Relaxed structures: YScIn2N4

In YScIn2N4, one Sc atom in 4 was replaced by Mg, Ga or Hf. All runs used one cell of 32 atoms, in which the atoms and the lattice relaxed.

Mg substituting for Sc in YScIn2N4 (R-3m), 1 in 4, relaxed in r2SCAN:
{"group": "R-3m", "cell": {"a": 6.674, "c": 31.763}, "sites": [["In", "6c", 0, 0, 0.2524], ["In", "18h", 0.0026, 0.5013, 0.7471], ["Mg", "3a", 0, 0, 0], ["N", "6c", 0, 0, 0.1234], ["N", "6c", 0, 0, 0.3716], ["N", "18h", 0.0007, 0.5003, 0.1233], ["N", "18h", 0.0031, 0.5016, 0.3726], ["Sc", "9e", 0, 0.5, 0], ["Y", "3b", 0, 0, 0.5], ["Y", "9d", 0, 0.5, 0.5]]}

Mg substituting for Sc in YScIn2N4 (R-3m), 1 in 4, relaxed in PBEsol:
{"group": "R-3m", "cell": {"a": 6.657, "c": 31.508}, "sites": [["In", "6c", 0, 0, 0.2524], ["In", "18h", 0.0025, 0.5012, 0.7471], ["Mg", "3a", 0, 0, 0], ["N", "6c", 0, 0, 0.1237], ["N", "6c", 0, 0, 0.3713], ["N", "18h", 0.0008, 0.5004, 0.1236], ["N", "18h", 0.0035, 0.5017, 0.3724], ["Sc", "9e", 0, 0.5, 0], ["Y", "3b", 0, 0, 0.5], ["Y", "9d", 0, 0.5, 0.5]]}

Ga substituting for Sc in YScIn2N4 (R-3m), 1 in 4, relaxed in r2SCAN:
{"group": "R-3m", "cell": {"a": 6.653, "c": 31.796}, "sites": [["Ga", "3a", 0, 0, 0], ["In", "6c", 0, 0, 0.2516], ["In", "18h", 0.002, 0.501, 0.7473], ["N", "6c", 0, 0, 0.1235], ["N", "6c", 0, 0, 0.3714], ["N", "18h", 0.0002, 0.5001, 0.877], ["N", "18h", 0.0066, 0.5033, 0.6282], ["Sc", "9e", 0, 0.5, 0], ["Y", "3b", 0, 0, 0.5], ["Y", "9d", 0, 0.5, 0.5]]}

Ga substituting for Sc in YScIn2N4 (R-3m), 1 in 4, relaxed in PBEsol:
{"group": "R-3m", "cell": {"a": 6.635, "c": 31.566}, "sites": [["Ga", "3a", 0, 0, 0], ["In", "6c", 0, 0, 0.2515], ["In", "18h", 0.0018, 0.5009, 0.7473], ["N", "6c", 0, 0, 0.1238], ["N", "6c", 0, 0, 0.3711], ["N", "18h", 0.0001, 0.5, 0.8767], ["N", "18h", 0.0063, 0.5031, 0.6284], ["Sc", "9e", 0, 0.5, 0], ["Y", "3b", 0, 0, 0.5], ["Y", "9d", 0, 0.5, 0.5]]}

Hf substituting for Sc in YScIn2N4 (R-3m), 1 in 4, relaxed in r2SCAN:
{"group": "R-3m", "cell": {"a": 6.664, "c": 32.024}, "sites": [["Hf", "3a", 0, 0, 0], ["In", "6c", 0, 0, 0.2519], ["In", "18h", 0.0021, 0.501, 0.2515], ["N", "6c", 0, 0, 0.1225], ["N", "6c", 0, 0, 0.3722], ["N", "18h", 0.0009, 0.5005, 0.8775], ["N", "18h", 0.0055, 0.5027, 0.6287], ["Sc", "9e", 0, 0.5, 0], ["Y", "3b", 0, 0, 0.5], ["Y", "9d", 0, 0.5, 0.5]]}

Hf substituting for Sc in YScIn2N4 (R-3m), 1 in 4, relaxed in PBEsol:
{"group": "R-3m", "cell": {"a": 6.641, "c": 31.796}, "sites": [["Hf", "3a", 0, 0, 0], ["In", "6c", 0, 0, 0.2519], ["In", "18h", 0.0021, 0.5011, 0.2514], ["N", "6c", 0, 0, 0.1228], ["N", "6c", 0, 0, 0.3718], ["N", "18h", 0.0009, 0.5004, 0.8773], ["N", "18h", 0.0048, 0.5024, 0.629], ["Sc", "9e", 0, 0.5, 0], ["Y", "3b", 0, 0, 0.5], ["Y", "9d", 0, 0.5, 0.5]]}
